Sm2Cr15Ga2C3 (R-3m)

The starting structure is that of Sm2Fe15Ga2C3 (R-3m), with Fe replaced by Cr.

VASP relaxed the atoms and the lattice in PBE, with PBE PAW potentials (C, Cr_pv, Ga_d, Sm_3), a 520 eV cutoff, Gaussian smearing of 0.1 eV and 4×4×4 k-points along the computed cell's own vectors. The spins are collinear and spin–orbit coupling is left out, so no moment has an orbital part. An atom's moment is the part within a sphere round it, so the atoms' moments needn't add up to the cell's.

Computing times, on virtual CPUs of a shared server
Method | k-points | Work | Runs | Total CPU time
PBE (VASP) | 4×4×4 | 1 cell of 22 atoms, relaxed | 3 | 90 min
A total includes any relaxation, mostly from another method's geometry, and further runs for band edges, spin states, other properties or references, whose cells and meshes can differ.

The 4f electrons of Sm are frozen in the core, as in Sm³⁺, so no computed moment includes theirs. By Hund's rules the free ion has 0.71 μB, from spin and orbit together, and a crystal's field can lower that. The PBE formation energy is against the pure elements, each relaxed by the same method, and has no fitted corrections. In a test on known compounds, such values lay typically 0.05 eV per atom from measured enthalpies, and over 0.18 in one case of ten. It doesn't show whether the crystal is stable against other compounds.

The crystal is trigonal, R-3m (No. 166, hexagonal axes), with a = 8.772 Å, c = 12.690 Å. These and the sites are of the conventional cell, and the computed one has 22 atoms.

Element | Site | Position | Spin moment in PBE, without the 4f electrons of Sm (μB)
C | 9e | 0, 1/2, 0 | 0.00
Cr | 9d | 0, 1/2, 1/2 | 0.00
Cr | 18f | 0, 0.2809, 0 | 0.00
Cr | 18h | 0.5033, 0.0067, 0.1527 | 0.00
Ga | 6c | 0, 0, 0.1053 | 0.00
Sm | 6c | 0, 0, 0.3491 | 0.00

Property | Method and value
Net spin moment of the 22-atom cell, without the 4f electrons of Sm | PBE gives 0.00 μB
Formation energy | PBE gives −0.032 eV/atom
Volume | PBE gives 12.81 Å³ per atom

In PBE the state given has no atom with a moment of 0.1 μB or more, and no gap or one of under 0.1 eV. Its spins started with sizes of 3 μB on Cr. The crystal was relaxed from a start with parallel spins. No antiparallel start was tried, and one might keep its moments. The relaxation kept the symmetry of the atoms and their starting spins. Any distortions of under 0.02 Å were then averaged out.